Relaxed structures: Cd5Zn2Te7

In Cd5Zn2Te7, one Te atom in 21 (site 5 of 7) was replaced by Se or Bi. All runs used one cell of 42 atoms, in which the atoms and the lattice relaxed.

Cd5Zn2Te7 (R3m), relaxed in r2SCAN+D3(BJ)-ATM:
{"group": "R3m", "cell": {"a": 4.518, "c": 77.984}, "sites": [["Cd", "3a", 0, 0, 0.4304], ["Cd", "3a", 0, 0, 0.5725], ["Cd", "3a", 0, 0, 0.7145], ["Cd", "3a", 0, 0, 0.8566], ["Cd", "3a", 0, 0, 0.9987], ["Te", "3a", 0, 0, 0.0347], ["Te", "3a", 0, 0, 0.1769], ["Te", "3a", 0, 0, 0.3189], ["Te", "3a", 0, 0, 0.4665], ["Te", "3a", 0, 0, 0.6086], ["Te", "3a", 0, 0, 0.7506], ["Te", "3a", 0, 0, 0.8926], ["Zn", "3a", 0, 0, 0.1431], ["Zn", "3a", 0, 0, 0.2851]]}

Cd5Zn2Te7 (R3m), relaxed in r2SCAN0:
{"group": "R3m", "cell": {"a": 4.525, "c": 78.031}, "sites": [["Cd", "3a", 0, 0, 0.4303], ["Cd", "3a", 0, 0, 0.5724], ["Cd", "3a", 0, 0, 0.7145], ["Cd", "3a", 0, 0, 0.8566], ["Cd", "3a", 0, 0, 0.9987], ["Te", "3a", 0, 0, 0.0348], ["Te", "3a", 0, 0, 0.177], ["Te", "3a", 0, 0, 0.3191], ["Te", "3a", 0, 0, 0.4665], ["Te", "3a", 0, 0, 0.6086], ["Te", "3a", 0, 0, 0.7506], ["Te", "3a", 0, 0, 0.8927], ["Zn", "3a", 0, 0, 0.1431], ["Zn", "3a", 0, 0, 0.2852]]}

Se substituting for Te (site 5 of 7) in Cd5Zn2Te7 (R3m), 1 in 21, relaxed in r2SCAN:
42
Lattice="-6.79 -3.92 0 -6.7902 3.9203 0 2.2634 -1.3068 -26.0213" pbc="T T T"
Cd -6.791 -1.307 -25.903
Cd -2.264 -1.306 -25.903
Cd -4.526 2.613 -25.884
Te -9.049 0.004 -24.867
Te -4.527 -0.006 -24.867
Te -0.005 0.003 -24.867
Zn -9.053 0.001 -22.22
Zn -4.527 -0.001 -22.22
Zn -0.001 0.001 -22.219
Te -4.527 -2.626 -21.437
Te -6.779 1.313 -21.437
Te -2.274 1.313 -21.437
Cd -4.527 -2.727 -18.6
Cd -6.692 1.364 -18.6
Cd -2.362 1.364 -18.6
Te -6.79 -1.307 -17.657
Te -2.264 -1.307 -17.657
Se -4.527 2.614 -17.655
Cd -4.527 2.614 -14.983
Cd -6.79 -1.307 -14.841
Cd -2.263 -1.307 -14.841
Te -9.077 -0.013 -13.861
Te -4.527 0.027 -13.861
Te 0.024 -0.014 -13.861
Zn -9.067 -0.008 -11.213
Zn -4.527 0.016 -11.213
Zn 0.014 -0.008 -11.213
Te -4.526 -2.604 -10.431
Te -6.798 1.302 -10.431
Te -2.255 1.302 -10.431
Cd -4.526 -2.61 -7.599
Cd -6.793 1.305 -7.599
Cd -2.261 1.305 -7.6
Te -6.79 -1.307 -6.557
Te -2.262 -1.306 -6.557
Te -4.527 2.614 -6.565
Cd -6.79 -1.31 -3.733
Cd -2.26 -1.305 -3.733
Cd -4.53 2.615 -3.741
Te -9.055 -0.001 -2.704
Te -4.527 0.002 -2.704
Te 0.002 -0.001 -2.691

Se substituting for Te (site 5 of 7) in Cd5Zn2Te7 (R3m), 1 in 21, relaxed in PBEsol:
42
Lattice="-6.7264 -3.8831 0 -6.7267 3.8837 0 2.2422 -1.2945 -25.7536" pbc="T T T"
Cd -6.728 -1.294 -25.64
Cd -2.243 -1.293 -25.64
Cd -4.484 2.589 -25.62
Te -8.964 0.004 -24.615
Te -4.485 -0.006 -24.615
Te -0.005 0.003 -24.615
Zn -8.967 0.002 -21.987
Zn -4.485 -0.003 -21.987
Zn -0.003 0.002 -21.987
Te -4.485 -2.601 -21.218
Te -6.716 1.301 -21.218
Te -2.253 1.301 -21.218
Cd -4.485 -2.699 -18.408
Cd -6.631 1.35 -18.408
Cd -2.339 1.35 -18.409
Te -6.727 -1.294 -17.477
Te -2.242 -1.294 -17.477
Se -4.485 2.589 -17.476
Cd -4.485 2.589 -14.829
Cd -6.727 -1.294 -14.689
Cd -2.242 -1.294 -14.689
Te -8.992 -0.013 -13.72
Te -4.484 0.027 -13.72
Te 0.024 -0.014 -13.719
Zn -8.982 -0.007 -11.091
Zn -4.484 0.015 -11.091
Zn 0.013 -0.007 -11.09
Te -4.484 -2.579 -10.323
Te -6.735 1.29 -10.323
Te -2.234 1.29 -10.323
Cd -4.483 -2.585 -7.519
Cd -6.729 1.292 -7.519
Cd -2.239 1.293 -7.519
Te -6.726 -1.295 -6.489
Te -2.241 -1.294 -6.489
Te -4.485 2.589 -6.499
Cd -6.726 -1.298 -3.694
Cd -2.239 -1.292 -3.694
Cd -4.488 2.591 -3.703
Te -8.97 -0.001 -2.68
Te -4.484 0.002 -2.68
Te 0.002 -0.001 -2.665

Se substituting for Te (site 5 of 7) in Cd5Zn2Te7 (R3m), 1 in 21, relaxed in r2SCAN+D3(BJ)-ATM:
42
Lattice="-6.7555 -3.9 0 -6.7556 3.9004 0 2.2518 -1.3001 -25.9068" pbc="T T T"
Cd -6.757 -1.3 -25.79
Cd -2.252 -1.299 -25.79
Cd -4.503 2.6 -25.769
Te -9.002 0.004 -24.755
Te -4.504 -0.006 -24.755
Te -0.005 0.003 -24.755
Zn -9.006 0.002 -22.118
Zn -4.504 -0.002 -22.118
Zn -0.002 0.001 -22.118
Te -4.504 -2.612 -21.343
Te -6.745 1.307 -21.343
Te -2.263 1.306 -21.344
Cd -4.504 -2.713 -18.52
Cd -6.658 1.357 -18.52
Cd -2.35 1.357 -18.52
Te -6.756 -1.3 -17.579
Te -2.252 -1.3 -17.579
Se -4.504 2.6 -17.578
Cd -4.504 2.6 -14.92
Cd -6.756 -1.3 -14.777
Cd -2.252 -1.3 -14.777
Te -9.032 -0.014 -13.799
Te -4.504 0.028 -13.799
Te 0.025 -0.014 -13.798
Zn -9.021 -0.008 -11.161
Zn -4.504 0.016 -11.161
Zn 0.013 -0.008 -11.161
Te -4.503 -2.59 -10.387
Te -6.764 1.295 -10.387
Te -2.244 1.295 -10.387
Cd -4.503 -2.596 -7.57
Cd -6.758 1.298 -7.57
Cd -2.249 1.299 -7.57
Te -6.755 -1.301 -6.528
Te -2.251 -1.3 -6.527
Te -4.504 2.601 -6.537
Cd -6.755 -1.304 -3.718
Cd -2.248 -1.298 -3.718
Cd -4.507 2.602 -3.727
Te -9.009 -0.001 -2.691
Te -4.504 0.002 -2.691
Te 0.002 -0.001 -2.676

Se substituting for Te (site 5 of 7) in Cd5Zn2Te7 (R3m), 1 in 21, relaxed in HSE06:
42
Lattice="-6.8074 -3.9302 0 -6.8075 3.9303 0.0001 2.2694 -1.3103 -26.0487" pbc="T T T"
Cd -6.808 -1.31 -25.935
Cd -2.269 -1.31 -25.935
Cd -4.538 2.62 -25.919
Te -9.072 0.003 -24.909
Te -4.538 -0.005 -24.909
Te -0.004 0.002 -24.909
Zn -9.076 0 -22.247
Zn -4.538 -0.001 -22.247
Zn -0.001 0 -22.247
Te -4.538 -2.633 -21.455
Te -6.797 1.316 -21.455
Te -2.28 1.316 -21.455
Cd -4.538 -2.732 -18.613
Cd -6.71 1.366 -18.613
Cd -2.366 1.366 -18.614
Te -6.807 -1.31 -17.677
Te -2.269 -1.31 -17.677
Se -4.538 2.62 -17.675
Cd -4.538 2.62 -14.995
Cd -6.807 -1.31 -14.858
Cd -2.269 -1.31 -14.858
Te -9.099 -0.013 -13.885
Te -4.538 0.026 -13.885
Te 0.023 -0.013 -13.885
Zn -9.09 -0.008 -11.222
Zn -4.538 0.015 -11.222
Zn 0.013 -0.008 -11.222
Te -4.538 -2.612 -10.431
Te -6.815 1.306 -10.431
Te -2.262 1.306 -10.431
Cd -4.538 -2.618 -7.595
Cd -6.809 1.308 -7.595
Cd -2.267 1.309 -7.595
Te -6.807 -1.311 -6.563
Te -2.268 -1.31 -6.563
Te -4.539 2.62 -6.57
Cd -6.807 -1.313 -3.733
Cd -2.267 -1.309 -3.733
Cd -4.541 2.622 -3.74
Te -9.078 -0.001 -2.714
Te -4.538 0.001 -2.714
Te 0.001 -0.001 -2.703

Se substituting for Te (site 5 of 7) in Cd5Zn2Te7 (R3m), 1 in 21, relaxed in r2SCAN0:
42
Lattice="-6.767 -3.9069 0.0001 -6.7671 3.907 0.0001 2.256 -1.3025 -25.922" pbc="T T T"
Cd -6.767 -1.303 -25.807
Cd -2.256 -1.302 -25.807
Cd -4.511 2.604 -25.79
Te -9.018 0.003 -24.782
Te -4.512 -0.006 -24.782
Te -0.004 0.002 -24.782
Zn -9.021 0.001 -22.136
Zn -4.511 -0.002 -22.136
Zn -0.001 0.001 -22.136
Te -4.511 -2.617 -21.351
Te -6.756 1.309 -21.351
Te -2.266 1.308 -21.351
Cd -4.511 -2.717 -18.525
Cd -6.669 1.359 -18.525
Cd -2.353 1.359 -18.525
Te -6.767 -1.302 -17.59
Te -2.255 -1.302 -17.59
Se -4.511 2.605 -17.589
Cd -4.511 2.605 -14.926
Cd -6.767 -1.302 -14.785
Cd -2.256 -1.302 -14.785
Te -9.046 -0.014 -13.815
Te -4.511 0.027 -13.815
Te 0.024 -0.014 -13.815
Zn -9.036 -0.008 -11.169
Zn -4.511 0.015 -11.169
Zn 0.014 -0.008 -11.168
Te -4.511 -2.596 -10.384
Te -6.775 1.298 -10.384
Te -2.248 1.298 -10.384
Cd -4.511 -2.602 -7.563
Cd -6.769 1.301 -7.563
Cd -2.254 1.301 -7.563
Te -6.767 -1.303 -6.531
Te -2.255 -1.302 -6.531
Te -4.512 2.605 -6.539
Cd -6.767 -1.305 -3.717
Cd -2.253 -1.301 -3.717
Cd -4.514 2.606 -3.724
Te -9.024 -0.001 -2.698
Te -4.511 0.001 -2.698
Te 0.001 -0.001 -2.686

Bi substituting for Te (site 5 of 7) in Cd5Zn2Te7 (R3m), 1 in 21, spin-polarized, relaxed in r2SCAN:
42
Lattice="-6.7992 -3.927 -0.0005 -6.7979 3.9248 -0.0011 2.2629 -1.3065 -26.2561" pbc="T T T"
Cd -6.802 -1.308 -26.172
Cd -2.27 -1.307 -26.171
Cd -4.536 2.619 -26.184
Te -9.072 -0.001 -25.152
Te -4.536 0.005 -25.152
Te -0.001 0.001 -25.149
Zn -9.078 -0.002 -22.504
Zn -4.538 0.011 -22.503
Zn 0.004 -0.002 -22.5
Te -4.537 -2.603 -21.721
Te -6.814 1.304 -21.722
Te -2.262 1.306 -21.724
Cd -4.527 -2.639 -18.885
Cd -6.778 1.313 -18.886
Cd -2.288 1.321 -18.89
Te -6.803 -1.314 -17.801
Te -2.264 -1.303 -17.8
Bi -4.538 2.62 -17.724
Cd -6.8 -1.31 -14.95
Cd -2.267 -1.308 -14.949
Cd -4.531 2.616 -14.899
Te -9.052 0.007 -13.891
Te -4.534 -0.016 -13.89
Te -0.014 0.008 -13.89
Zn -9.052 0.007 -11.245
Zn -4.533 -0.016 -11.245
Zn -0.014 0.008 -11.244
Te -4.534 -2.627 -10.464
Te -6.791 1.313 -10.464
Te -2.275 1.313 -10.465
Cd -4.533 -2.621 -7.634
Cd -6.796 1.309 -7.634
Cd -2.269 1.31 -7.634
Te -6.8 -1.309 -6.601
Te -2.268 -1.309 -6.6
Te -4.533 2.617 -6.593
Cd -6.799 -1.307 -3.777
Cd -2.269 -1.31 -3.777
Cd -4.53 2.615 -3.77
Te -9.064 -0.001 -2.741
Te -4.533 -0.002 -2.74
Te -0.002 0.001 -2.749

Bi substituting for Te (site 5 of 7) in Cd5Zn2Te7 (R3m), 1 in 21, spin-polarized, relaxed in PBEsol:
42
Lattice="-6.737 -3.8891 -0.0008 -6.7375 3.8899 -0.0016 2.2413 -1.294 -25.9661" pbc="T T T"
Cd -6.741 -1.293 -25.882
Cd -2.25 -1.294 -25.881
Cd -4.497 2.597 -25.896
Te -8.991 0.001 -24.876
Te -4.496 0.007 -24.875
Te -0.002 0.001 -24.874
Zn -8.997 -0.002 -22.245
Zn -4.496 0.013 -22.244
Zn 0.004 -0.002 -22.243
Te -4.496 -2.578 -21.481
Te -6.753 1.293 -21.481
Te -2.24 1.294 -21.48
Cd -4.495 -2.608 -18.673
Cd -6.726 1.307 -18.674
Cd -2.264 1.307 -18.672
Te -6.741 -1.294 -17.608
Te -2.249 -1.294 -17.608
Bi -4.496 2.596 -17.535
Cd -6.739 -1.295 -14.794
Cd -2.248 -1.295 -14.793
Cd -4.493 2.594 -14.734
Te -8.971 0.01 -13.744
Te -4.494 -0.015 -13.743
Te -0.015 0.009 -13.743
Zn -8.971 0.009 -11.118
Zn -4.493 -0.014 -11.117
Zn -0.015 0.009 -11.117
Te -4.493 -2.603 -10.351
Te -6.729 1.303 -10.352
Te -2.256 1.303 -10.351
Cd -6.736 1.3 -7.55
Cd -4.493 -2.596 -7.55
Cd -2.25 1.299 -7.55
Te -6.738 -1.295 -6.531
Te -2.247 -1.296 -6.53
Te -4.492 2.594 -6.521
Cd -6.738 -1.293 -3.736
Cd -2.249 -1.298 -3.735
Cd -4.489 2.592 -3.726
Te -8.982 0.002 -2.713
Te -4.492 -0.001 -2.712
Te -0.002 0.001 -2.722

Bi substituting for Te (site 5 of 7) in Cd5Zn2Te7 (R3m), 1 in 21, spin-polarized, relaxed in r2SCAN+D3(BJ)-ATM:
42
Lattice="-6.7642 -3.907 -0.0006 -6.7628 3.9045 -0.0012 2.2509 -1.2995 -26.1442" pbc="T T T"
Cd -6.768 -1.301 -26.06
Cd -2.259 -1.3 -26.059
Cd -4.514 2.606 -26.074
Te -9.026 -0.001 -25.041
Te -4.514 0.006 -25.041
Te -0.002 0.001 -25.038
Zn -9.033 -0.002 -22.404
Zn -4.516 0.012 -22.403
Zn 0.004 -0.002 -22.399
Te -4.515 -2.589 -21.629
Te -6.78 1.297 -21.63
Te -2.251 1.3 -21.633
Cd -4.503 -2.627 -18.807
Cd -6.741 1.307 -18.807
Cd -2.278 1.315 -18.813
Te -6.768 -1.308 -17.727
Te -2.252 -1.296 -17.726
Bi -4.514 2.606 -17.644
Cd -6.765 -1.303 -14.892
Cd -2.255 -1.301 -14.891
Cd -4.507 2.602 -14.832
Te -9.004 0.008 -13.83
Te -4.51 -0.018 -13.83
Te -0.014 0.008 -13.829
Zn -9.005 0.007 -11.195
Zn -4.51 -0.016 -11.195
Zn -0.014 0.008 -11.194
Te -4.51 -2.614 -10.422
Te -6.755 1.306 -10.422
Te -2.264 1.307 -10.422
Cd -4.51 -2.608 -7.605
Cd -6.761 1.303 -7.606
Cd -2.257 1.303 -7.606
Te -6.765 -1.302 -6.573
Te -2.256 -1.302 -6.573
Te -4.509 2.603 -6.564
Cd -6.764 -1.3 -3.763
Cd -2.258 -1.303 -3.763
Cd -4.507 2.602 -3.754
Te -9.018 0 -2.727
Te -4.51 -0.002 -2.726
Te -0.002 0.001 -2.736
